Trigonal Mo2Cr2CN3 from first principles

The starting structure is that of MoN (P6_3/mmc), with 1/2 of the Mo replaced by Cr and 1/4 of the N replaced by C in one ordered arrangement.

The geometry is from PBEsol (Quantum ESPRESSO, 50 Ry cutoff) under symmetry constraints. Values from the machine-learned potential SevenNet-l3i5, SCAN (VASP) and LDA (VASP) follow a separate relaxation.

Computing times, on virtual CPUs of a shared server
Method | k-points | One run
PBEsol (Quantum ESPRESSO) | 15×15×4 | 1.8 min on 8 CPUs
LDA (VASP) | 15×15×4 | not given
SCAN (VASP) | 15×15×4 | not given
TPSS (Quantum ESPRESSO) | 15×15×4 | 7.2 min on 8 CPUs
SevenNet-l3i5 | n/a | under 1 s on 1 CPU
One run is the wall time to compute the 8-atom cell from scratch, at fixed geometry with those k-points, plus any analysis of its bands, orbitals and charges, which differs between methods.

The density of states is a broadened average over interpolated bands, and can be 20% or more from the value at the Fermi level itself. The properties listed below are for a state with no moment on Cr. The formation energy's elemental references include diamond-cubic C. The k-mesh alone can make changes of about 3% in the density of states, so its trend here is hardly resolved.

Formation energy (eV/atom): PBEsol gives −0.550, SevenNet-l3i5 gives −0.369, SCAN gives −0.389, LDA gives −0.704
Density of states within 0.4 eV of E_F (states/eV per atom): PBEsol gives 0.52, SCAN gives 0.49, LDA gives 0.51

At 0 K, SevenNet-l3i5 finds it unstable, with imaginary vibration at the zone centre (down to 81i cm⁻¹).

data_Mo2Cr2CN3
_symmetry_space_group_name_H-M 'P3m1'
_symmetry_Int_Tables_number 156
_cell_length_a 2.792
_cell_length_b 2.792
_cell_length_c 10.646
_cell_angle_alpha 90
_cell_angle_beta 90
_cell_angle_gamma 120
loop_
_atom_site_label
_atom_site_fract_x
_atom_site_fract_y
_atom_site_fract_z
C1 0 0 0.6186
N1 0.6667 0.3333 0.3779
N2 0 0 0.8823
N3 0.6667 0.3333 0.1195
Cr1 0.3333 0.6667 0.5004
Cr2 0.3333 0.6667 0.0011
Mo1 0.3333 0.6667 0.2494
Mo2 0.3333 0.6667 0.7507